Relaxed structures: Ag4Cu3

One point defect at a time was put into Ag4Cu3: Cu vacancy (next to 12 Cu); Ag-on-Cu antisite (next to 12 Cu); Ag vacancy (next to 9 Ag and 3 Cu). The perfect cell has 28 atoms. Its lattice was held, and the atoms relaxed.

Ag4Cu3 (R-3m), relaxed in r2SCAN:
{"group": "R-3m", "cell": {"a": 2.794, "c": 46.427}, "sites": [["Ag", "6c", 0, 0, 0.1403], ["Ag", "6c", 0, 0, 0.4209], ["Cu", "3a", 0, 0, 0], ["Cu", "6c", 0, 0, 0.2925]]}

Ag4Cu3 (R-3m), relaxed in PBEsol:
{"group": "R-3m", "cell": {"a": 2.769, "c": 46.007}, "sites": [["Ag", "6c", 0, 0, 0.1405], ["Ag", "6c", 0, 0, 0.4214], ["Cu", "3a", 0, 0, 0], ["Cu", "6c", 0, 0, 0.2921]]}

A neutral Cu vacancy (next to 12 Cu) in Ag4Cu3 (R-3m), 28-atom cell, relaxed in r2SCAN:
{"group": "R-3m", "cell": {"a": 5.589, "c": 46.427}, "sites": [["Ag", "6c", 0, 0, 0.1404], ["Ag", "6c", 0, 0, 0.4187], ["Ag", "18h", 0.0005, 0.5002, 0.5798], ["Ag", "18h", 0.0009, 0.5004, 0.1397], ["Cu", "6c", 0, 0, 0.2932], ["Cu", "9e", 0, 0.5, 0], ["Cu", "18h", 0.0185, 0.5093, 0.7058]]}

A neutral Cu vacancy (next to 12 Cu) in Ag4Cu3 (R-3m), 28-atom cell, relaxed in PBEsol:
{"group": "R-3m", "cell": {"a": 5.538, "c": 46.007}, "sites": [["Ag", "6c", 0, 0, 0.1405], ["Ag", "6c", 0, 0, 0.4195], ["Ag", "18h", 0.0004, 0.5002, 0.5792], ["Ag", "18h", 0.0008, 0.5004, 0.14], ["Cu", "6c", 0, 0, 0.2927], ["Cu", "9e", 0, 0.5, 0], ["Cu", "18h", 0.0155, 0.5078, 0.7064]]}

A neutral Ag-on-Cu antisite (next to 12 Cu) in Ag4Cu3 (R-3m), 28-atom cell, relaxed in r2SCAN:
{"group": "R-3m", "cell": {"a": 5.589, "c": 46.427}, "sites": [["Ag", "3a", 0, 0, 0], ["Ag", "6c", 0, 0, 0.1399], ["Ag", "6c", 0, 0, 0.4232], ["Ag", "18h", 0.0003, 0.5001, 0.421], ["Ag", "18h", 0.0013, 0.5007, 0.8593], ["Cu", "6c", 0, 0, 0.2924], ["Cu", "9e", 0, 0.5, 0], ["Cu", "18h", 0.0217, 0.5108, 0.2911]]}

A neutral Ag-on-Cu antisite (next to 12 Cu) in Ag4Cu3 (R-3m), 28-atom cell, relaxed in PBEsol:
{"group": "R-3m", "cell": {"a": 5.538, "c": 46.007}, "sites": [["Ag", "3a", 0, 0, 0], ["Ag", "6c", 0, 0, 0.1402], ["Ag", "6c", 0, 0, 0.4234], ["Ag", "18h", 0.0004, 0.5002, 0.4215], ["Ag", "18h", 0.0011, 0.5006, 0.8592], ["Cu", "6c", 0, 0, 0.292], ["Cu", "9e", 0, 0.5, 0], ["Cu", "18h", 0.0185, 0.5092, 0.2907]]}

A neutral Ag vacancy (next to 9 Ag and 3 Cu) in Ag4Cu3 (R-3m), 28-atom cell, relaxed in r2SCAN:
{"group": "R3m", "cell": {"a": 5.589, "c": 46.427}, "sites": [["Ag", "3a", 0, 0, 0.1404], ["Ag", "3a", 0, 0, 0.4207], ["Ag", "3a", 0, 0, 0.8604], ["Ag", "9b", 0.0003, 0.5001, 0.5794], ["Ag", "9b", 0.0003, 0.5002, 0.1408], ["Ag", "9b", 0.1667, 0.3335, 0.7543], ["Ag", "9b", 0.1672, 0.3345, 0.1943], ["Cu", "3a", 0, 0, 0.2922], ["Cu", "3a", 0, 0, 0.7075], ["Cu", "3a", 0, 0, 0.9991], ["Cu", "9b", 0.0018, 0.5009, 0.7071], ["Cu", "9b", 0.0092, 0.5046, 0.2917], ["Cu", "9b", 0.1678, 0.3355, 0.3329]]}

A neutral Ag vacancy (next to 9 Ag and 3 Cu) in Ag4Cu3 (R-3m), 28-atom cell, relaxed in PBEsol:
{"group": "R3m", "cell": {"a": 5.538, "c": 46.007}, "sites": [["Ag", "3a", 0, 0, 0.0787], ["Ag", "3a", 0, 0, 0.3594], ["Ag", "3a", 0, 0, 0.6399], ["Ag", "9b", 0.0001, 0.5001, 0.0785], ["Ag", "9b", 0.0011, 0.5006, 0.6394], ["Ag", "9b", 0.1668, 0.3336, 0.2545], ["Ag", "9b", 0.1669, 0.3337, 0.6924], ["Cu", "3a", 0, 0, 0.2083], ["Cu", "3a", 0, 0, 0.5009], ["Cu", "3a", 0, 0, 0.7921], ["Cu", "9b", 0.0019, 0.501, 0.5004], ["Cu", "9b", 0.1674, 0.3348, 0.1258], ["Cu", "9b", 0.1709, 0.3418, 0.5421]]}
